Relaxed structures: Mo2S2SeTe

In Mo2S2SeTe, one S atom in 8 (site 2 of 2) was replaced by P or Bi. All runs used one cell of 24 atoms, in which the atoms and the lattice relaxed.

P substituting for S (site 2 of 2) in Mo2S2SeTe (P3m1), 1 in 8, relaxed in PBE+D3(BJ) (VASP):
{"group": "P3m1", "cell": {"a": 6.548, "c": 12.501}, "sites": [["Mo", "1a", 0, 0, 0.7661], ["Mo", "1c", "2/3", "1/3", 0.2283], ["Mo", "3d", 0.0004, 0.5002, 0.7656], ["Mo", "3d", 0.1669, 0.3337, 0.2267], ["P", "1c", "2/3", "1/3", 0.8864], ["S", "1a", 0, 0, 0.1089], ["S", "3d", 0.1669, 0.3338, 0.8852], ["S", "3d", 0.5014, 0.0028, 0.1087], ["Se", "1c", "2/3", "1/3", 0.6311], ["Se", "3d", 0.1655, 0.3311, 0.6302], ["Te", "1a", 0, 0, 0.3818], ["Te", "3d", 0.0006, 0.5003, 0.3826]]}

Bi substituting for S (site 2 of 2) in Mo2S2SeTe (P3m1), 1 in 8, relaxed in PBE+D3(BJ) (VASP):
{"group": "P3m1", "cell": {"a": 6.578, "c": 12.787}, "sites": [["Bi", "1c", "2/3", "1/3", 0.9168], ["Mo", "1a", 0, 0, 0.7572], ["Mo", "1c", "2/3", "1/3", 0.234], ["Mo", "3d", 0.0076, 0.5038, 0.7554], ["Mo", "3d", 0.1662, 0.3324, 0.2326], ["S", "1a", 0, 0, 0.1161], ["S", "3d", 0.1664, 0.3329, 0.8732], ["S", "3d", 0.5003, 0.0006, 0.1179], ["Se", "1c", "2/3", "1/3", 0.6304], ["Se", "3d", 0.1652, 0.3305, 0.6234], ["Te", "1a", 0, 0, 0.3842], ["Te", "3d", 0.0002, 0.5001, 0.3846]]}
